BaSrCa2O2Te2 (P3m1)

This crystal was derived from BaSrCd2O2S2 (P3m1) by replacing Cd by Ca, then replacing S by Te.

Method
Our DFT code relaxed the cell in HSE06, with our DFT code's soft PAW datasets, plane waves to 420 eV, Gaussian smearing of 0.02 eV. A copy was also relaxed with r2SCAN (our DFT code) and the machine-learned potential MACE-MPA-0.

Computing times, on virtual CPUs of a shared AMD EPYC server
Method | k-points | One run
HSE06 (our DFT code) | 7×7×2 | 77 s on 2 CPUs
r2SCAN (our DFT code) | 7×7×2 | 49 s on 1 CPU
r2SCAN+D3(BJ) (our DFT code) | 7×7×2 | 32 s on 1 CPU
TASK (VASP) | 7×7×2 | not given
MN12-SX (VASP) | 4×4×1 | not given
MACE-MPA-0 | n/a | under 1 s on 1 CPU
One run is the wall time to compute the 8-atom cell from scratch, at fixed geometry with those k-points, plus any analysis of its bands, orbitals and charges, which differs between methods.

Spin-orbit coupling is left out of the properties listed below, though the crystal holds Te.

Structure
The crystal is trigonal (P3m1). Its primitive cell in fractional coordinates:
a, b, c = 4.422, 4.422, 13.963 Å; α, β, γ = 90°, 90°, 120°
O 0.6667 0.3333 0.4392
O 0.6667 0.3333 0.9284
Te 0 0 0.6641
Te 0.3333 0.6667 0.1756
Sr 0.3333 0.6667 0.4975
Ca 0.6667 0.3333 0.2882
Ca 0.6667 0.3333 0.7768
Ba 0 0 0.9944

Ba has 3 O at 2.71 Å; Sr has 3 O at 2.68 and 3 Te at 3.45 Å; Ca has 1 O at 2.11 to 2.12 and 3 Te at 3.00 Å.

Properties
Property | HSE06 | r2SCAN | MACE-MPA-0
Band gap (eV) | 2.66 | 2.36 | n/a
Formation energy (eV/atom) | −2.147 | −2.280 | −2.098
Volume per atom (Å³) | 29.56 | 29.63 | 30.21
Bulk modulus (GPa) | n/a | n/a | 35
Harmonic-mean electron mass (m_e) | n/a | 0.381 | n/a

In HSE06 the gap is direct. TASK in the program VASP disagrees on the band gap, giving 3.78 eV. Local-orbital PBEsol in the program PySCF disagrees on the band gap, giving 1.55 eV. TASK in the program GPAW has no result, as it didn't converge within the allowed steps.

Stability
At 0 K, HSE06 finds no imaginary vibration at the zone centre.